Relaxed structures: MgO2

In MgO2, one Mg atom in 16 was replaced by Be, Ba or Bi. All runs used one cell of 48 atoms, in which the atoms and the lattice relaxed.

MgO2 (Pa-3), relaxed in OFR2 (VASP):
{"group": "Pa-3", "cell": {"a": 4.825}, "sites": [["Mg", "4b", 0, 0, 0.5], ["O", "8c", 0.0903, 0.0903, 0.0903]]}

MgO2 (Pa-3), relaxed in LDA (CP2K):
{"group": "Pa-3", "cell": {"a": 4.807}, "sites": [["Mg", "4b", 0, 0, 0.5], ["O", "8c", 0.0889, 0.0889, 0.0889]]}

Be substituting for Mg in MgO2 (Pa-3), 1 in 16, relaxed in HSE06 (our DFT code):
{"group": "R-3", "cell": {"a": 13.573, "c": 8.31}, "sites": [["Be", "3a", 0, 0, 0], ["Mg", "9e", 0, 0.5, 0], ["Mg", "18f", 0, 0.7524, 0.9998], ["Mg", "18f", 0.0825, 0.1651, 0.6697], ["O", "6c", 0, 0, 0.4126], ["O", "18f", 0.0009, 0.5007, 0.4124], ["O", "18f", 0.0237, 0.1274, 0.1266], ["O", "18f", 0.0244, 0.6375, 0.1368], ["O", "18f", 0.0286, 0.2207, 0.4706], ["O", "18f", 0.0546, 0.8616, 0.1932]]}

Be substituting for Mg in MgO2 (Pa-3), 1 in 16, relaxed in PBEsol (our DFT code):
{"group": "R-3", "cell": {"a": 13.599, "c": 8.315}, "sites": [["Be", "3a", 0, 0, 0], ["Mg", "9e", 0, 0.5, 0], ["Mg", "18f", 0.0001, 0.7525, 0.9996], ["Mg", "18f", 0.0825, 0.9175, 0.6699], ["O", "6c", 0, 0, 0.4114], ["O", "18f", 0.001, 0.5009, 0.4111], ["O", "18f", 0.0229, 0.1266, 0.1253], ["O", "18f", 0.0237, 0.6373, 0.136], ["O", "18f", 0.029, 0.2203, 0.4702], ["O", "18f", 0.0545, 0.861, 0.1936]]}

Be substituting for Mg in MgO2 (Pa-3), 1 in 16, relaxed in r2SCAN (our DFT code):
{"group": "R-3", "cell": {"a": 13.58, "c": 8.309}, "sites": [["Be", "3a", 0, 0, 0], ["Mg", "9e", 0, 0.5, 0], ["Mg", "18f", 0.0001, 0.7524, 0.9997], ["Mg", "18f", 0.0825, 0.1651, 0.6698], ["O", "6c", 0, 0, 0.4109], ["O", "18f", 0.0009, 0.5008, 0.4107], ["O", "18f", 0.0227, 0.1268, 0.1259], ["O", "18f", 0.0233, 0.6371, 0.136], ["O", "18f", 0.0291, 0.2201, 0.4701], ["O", "18f", 0.0543, 0.8605, 0.1939]]}

Be substituting for Mg in MgO2 (Pa-3), 1 in 16, relaxed in OFR2 (VASP):
{"group": "R-3", "cell": {"a": 13.561, "c": 8.29}, "sites": [["Be", "3a", 0, 0, 0], ["Mg", "9e", 0, 0.5, 0], ["Mg", "18f", 0.0002, 0.7524, 0.9997], ["Mg", "18f", 0.0825, 0.1651, 0.6697], ["O", "6c", 0, 0, 0.4094], ["O", "18f", 0.0009, 0.5008, 0.4092], ["O", "18f", 0.0218, 0.1265, 0.1254], ["O", "18f", 0.0224, 0.6367, 0.1354], ["O", "18f", 0.0296, 0.2197, 0.4696], ["O", "18f", 0.0539, 0.8595, 0.1947]]}

Ba substituting for Mg in MgO2 (Pa-3), 1 in 16, relaxed in HSE06 (our DFT code):
{"group": "R-3", "cell": {"a": 13.882, "c": 8.528}, "sites": [["Ba", "3a", 0, 0, 0], ["Mg", "9e", 0, 0.5, 0], ["Mg", "18f", 0.0006, 0.2562, 0.0003], ["Mg", "18f", 0.0822, 0.9124, 0.6602], ["O", "6c", 0, 0, 0.4135], ["O", "18f", 0.0014, 0.5013, 0.586], ["O", "18f", 0.027, 0.7233, 0.472], ["O", "18f", 0.0286, 0.1644, 0.1632], ["O", "18f", 0.034, 0.2224, 0.475], ["O", "18f", 0.0517, 0.8563, 0.1956]]}

Ba substituting for Mg in MgO2 (Pa-3), 1 in 16, relaxed in PBEsol (our DFT code):
{"group": "R-3", "cell": {"a": 13.875, "c": 8.553}, "sites": [["Ba", "3a", 0, 0, 0], ["Mg", "9e", 0, 0.5, 0], ["Mg", "18f", 0.0009, 0.2565, 0.9991], ["Mg", "18f", 0.0822, 0.9126, 0.6602], ["O", "6c", 0, 0, 0.4126], ["O", "18f", 0.0013, 0.5016, 0.5871], ["O", "18f", 0.0279, 0.1642, 0.1628], ["O", "18f", 0.0283, 0.6383, 0.1396], ["O", "18f", 0.0343, 0.2218, 0.4746], ["O", "18f", 0.0509, 0.8553, 0.1958]]}

Ba substituting for Mg in MgO2 (Pa-3), 1 in 16, relaxed in r2SCAN (our DFT code):
{"group": "R-3", "cell": {"a": 13.876, "c": 8.539}, "sites": [["Ba", "3a", 0, 0, 0], ["Mg", "9e", 0, 0.5, 0], ["Mg", "18f", 0.0008, 0.2565, 0.9995], ["Mg", "18f", 0.0821, 0.9124, 0.66], ["O", "6c", 0, 0, 0.4119], ["O", "18f", 0.0014, 0.5015, 0.5876], ["O", "18f", 0.0278, 0.1649, 0.1634], ["O", "18f", 0.028, 0.7231, 0.4725], ["O", "18f", 0.0347, 0.2218, 0.4746], ["O", "18f", 0.0506, 0.855, 0.196]]}

Ba substituting for Mg in MgO2 (Pa-3), 1 in 16, relaxed in OFR2 (VASP):
{"group": "R-3", "cell": {"a": 13.834, "c": 8.525}, "sites": [["Ba", "3a", 0, 0, 0], ["Mg", "9e", 0, 0.5, 0], ["Mg", "18f", 0.0006, 0.2565, 0.9988], ["Mg", "18f", 0.0823, 0.9127, 0.6601], ["O", "6c", 0, 0, 0.4106], ["O", "18f", 0.0014, 0.5015, 0.589], ["O", "18f", 0.0266, 0.1641, 0.1625], ["O", "18f", 0.027, 0.6376, 0.1393], ["O", "18f", 0.035, 0.2212, 0.4738], ["O", "18f", 0.0502, 0.854, 0.1966]]}

Bi substituting for Mg in MgO2 (Pa-3), 1 in 16, spin-polarized, relaxed in HSE06 (our DFT code):
{"group": "R-3", "cell": {"a": 13.835, "c": 8.5}, "sites": [["Bi", "3a", 0, 0, 0], ["Mg", "9e", 0, 0.5, 0], ["Mg", "18f", 0.0005, 0.2572, 0.9982], ["Mg", "18f", 0.0812, 0.9176, 0.6611], ["O", "6c", 0, 0, 0.372], ["O", "18f", 0.0008, 0.4997, 0.4137], ["O", "18f", 0.0277, 0.6377, 0.1393], ["O", "18f", 0.0289, 0.156, 0.1446], ["O", "18f", 0.0309, 0.2213, 0.4716], ["O", "18f", 0.0549, 0.8556, 0.1931]]}

Bi substituting for Mg in MgO2 (Pa-3), 1 in 16, spin-polarized, relaxed in PBEsol (our DFT code):
{"group": "R-3", "cell": {"a": 13.844, "c": 8.518}, "sites": [["Bi", "3a", 0, 0, 0], ["Mg", "9e", 0, 0.5, 0], ["Mg", "18f", 0.0008, 0.2573, 0.9973], ["Mg", "18f", 0.0816, 0.9179, 0.6613], ["O", "6c", 0, 0, 0.3713], ["O", "18f", 0.0007, 0.4994, 0.4126], ["O", "18f", 0.0266, 0.6368, 0.1397], ["O", "18f", 0.0285, 0.1561, 0.1448], ["O", "18f", 0.0311, 0.2207, 0.4711], ["O", "18f", 0.0543, 0.8546, 0.1938]]}

Bi substituting for Mg in MgO2 (Pa-3), 1 in 16, spin-polarized, relaxed in r2SCAN (our DFT code):
{"group": "R-3", "cell": {"a": 13.83, "c": 8.507}, "sites": [["Bi", "3a", 0, 0, 0], ["Mg", "9e", 0, 0.5, 0], ["Mg", "18f", 0.0007, 0.2574, 0.9977], ["Mg", "18f", 0.0814, 0.9176, 0.6614], ["O", "6c", 0, 0, 0.3703], ["O", "18f", 0.0008, 0.4995, 0.4121], ["O", "18f", 0.0266, 0.6369, 0.1393], ["O", "18f", 0.0279, 0.1562, 0.1447], ["O", "18f", 0.0315, 0.2206, 0.4711], ["O", "18f", 0.0541, 0.8544, 0.1936]]}

Bi substituting for Mg in MgO2 (Pa-3), 1 in 16, spin-polarized, relaxed in OFR2 (VASP):
{"group": "R-3", "cell": {"a": 13.797, "c": 8.491}, "sites": [["Bi", "3a", 0, 0, 0], ["Mg", "9e", 0, 0.5, 0], ["Mg", "18f", 0.0006, 0.2573, 0.9974], ["Mg", "18f", 0.0815, 0.9179, 0.6613], ["O", "6c", 0, 0, 0.3709], ["O", "18f", 0.0007, 0.4995, 0.4106], ["O", "18f", 0.0254, 0.6362, 0.1392], ["O", "18f", 0.027, 0.1558, 0.1449], ["O", "18f", 0.0318, 0.22, 0.4705], ["O", "18f", 0.0534, 0.8533, 0.1945]]}

Bi substituting for Mg in MgO2 (Pa-3), 1 in 16, spin-polarized, relaxed in LDA (CP2K):
{"group": "R-3", "cell": {"a": 13.753, "c": 8.461}, "sites": [["Bi", "3a", 0, 0, 0], ["Mg", "9e", 0, 0.5, 0], ["Mg", "18f", 0.0007, 0.2572, 0.9974], ["Mg", "18f", 0.0814, 0.9178, 0.661], ["O", "6c", 0, 0, 0.3724], ["O", "18f", 0.0007, 0.4995, 0.412], ["O", "18f", 0.0261, 0.6366, 0.1395], ["O", "18f", 0.0286, 0.1561, 0.1451], ["O", "18f", 0.0312, 0.2207, 0.4709], ["O", "18f", 0.054, 0.8538, 0.1945]]}
